Relaxed structures: LaPd2Ge2

A uniaxial stress strained LaPd2Ge2 along [001]. Positive strain is tensile. Indices refer to the conventional cell of the ordered crystal (I4/mmm). The atoms and the rest of the lattice relaxed, so that the only stress is the imposed one.

LaPd2Ge2 (I4/mmm), relaxed in optB88-vdW (CP2K):
{"group": "I4/mmm", "cell": {"a": 4.455, "c": 10.198}, "sites": [["Ge", "4e", 0, 0, 0.3749], ["La", "2a", 0, 0, 0], ["Pd", "4d", 0, 0.5, 0.25]]}

LaPd2Ge2 (I4/mmm), -1.5% uniaxial strain along [001], relaxed in r2SCAN (VASP):
{"group": "I4/mmm", "cell": {"a": 4.41, "c": 9.976}, "sites": [["Ge", "4e", 0, 0, 0.3751], ["La", "2a", 0, 0, 0], ["Pd", "4d", 0, 0.5, 0.25]]}

LaPd2Ge2 (I4/mmm), -1.5% uniaxial strain along [001], relaxed in PBEsol (Quantum ESPRESSO):
{"group": "I4/mmm", "cell": {"a": 4.365, "c": 9.925}, "sites": [["Ge", "4e", 0, 0, 0.3753], ["La", "2a", 0, 0, 0], ["Pd", "4d", 0, 0.5, 0.25]]}

LaPd2Ge2 (I4/mmm), -1.5% uniaxial strain along [001], relaxed in optB88-vdW (CP2K):
{"group": "I4/mmm", "cell": {"a": 4.483, "c": 10.044}, "sites": [["Ge", "4e", 0, 0, 0.3741], ["La", "2a", 0, 0, 0], ["Pd", "4d", 0, 0.5, 0.25]]}

LaPd2Ge2 (I4/mmm), -3% uniaxial strain along [001], relaxed in r2SCAN (VASP):
{"group": "I4/mmm", "cell": {"a": 4.437, "c": 9.825}, "sites": [["Ge", "4e", 0, 0, 0.3741], ["La", "2a", 0, 0, 0], ["Pd", "4d", 0, 0.5, 0.25]]}

LaPd2Ge2 (I4/mmm), -3% uniaxial strain along [001], relaxed in PBEsol (Quantum ESPRESSO):
{"group": "I4/mmm", "cell": {"a": 4.393, "c": 9.774}, "sites": [["Ge", "4e", 0, 0, 0.3743], ["La", "2a", 0, 0, 0], ["Pd", "4d", 0, 0.5, 0.25]]}

LaPd2Ge2 (I4/mmm), -3% uniaxial strain along [001], relaxed in optB88-vdW (CP2K):
{"group": "I4/mmm", "cell": {"a": 4.512, "c": 9.891}, "sites": [["Ge", "4e", 0, 0, 0.3731], ["La", "2a", 0, 0, 0], ["Pd", "4d", 0, 0.5, 0.25]]}

LaPd2Ge2 (I4/mmm), -4.5% uniaxial strain along [001], relaxed in r2SCAN (VASP):
{"group": "I4/mmm", "cell": {"a": 4.466, "c": 9.673}, "sites": [["Ge", "4e", 0, 0, 0.3731], ["La", "2a", 0, 0, 0], ["Pd", "4d", 0, 0.5, 0.25]]}

LaPd2Ge2 (I4/mmm), -4.5% uniaxial strain along [001], relaxed in PBEsol (Quantum ESPRESSO):
{"group": "I4/mmm", "cell": {"a": 4.423, "c": 9.623}, "sites": [["Ge", "4e", 0, 0, 0.3732], ["La", "2a", 0, 0, 0], ["Pd", "4d", 0, 0.5, 0.25]]}

LaPd2Ge2 (I4/mmm), -4.5% uniaxial strain along [001], relaxed in optB88-vdW (CP2K):
{"group": "I4/mmm", "cell": {"a": 4.542, "c": 9.738}, "sites": [["Ge", "4e", 0, 0, 0.3721], ["La", "2a", 0, 0, 0], ["Pd", "4d", 0, 0.5, 0.25]]}

LaPd2Ge2 (I4/mmm), -4.5% uniaxial strain along [001], other dimensions held, relaxed in r2SCAN (VASP):
{"group": "I4/mmm", "cell": {"a": 4.384, "c": 9.673}, "sites": [["Ge", "4e", 0, 0, 0.3751], ["La", "2a", 0, 0, 0], ["Pd", "4d", 0, 0.5, 0.25]]}

LaPd2Ge2 (I4/mmm), -4.5% uniaxial strain along [001], other dimensions held, relaxed in PBEsol (Quantum ESPRESSO):
{"group": "I4/mmm", "cell": {"a": 4.339, "c": 9.623}, "sites": [["Ge", "4e", 0, 0, 0.3752], ["La", "2a", 0, 0, 0], ["Pd", "4d", 0, 0.5, 0.25]]}

LaPd2Ge2 (I4/mmm), -4.5% uniaxial strain along [001], other dimensions held, relaxed in optB88-vdW (CP2K):
{"group": "I4/mmm", "cell": {"a": 4.455, "c": 9.738}, "sites": [["Ge", "4e", 0, 0, 0.3742], ["La", "2a", 0, 0, 0], ["Pd", "4d", 0, 0.5, 0.25]]}
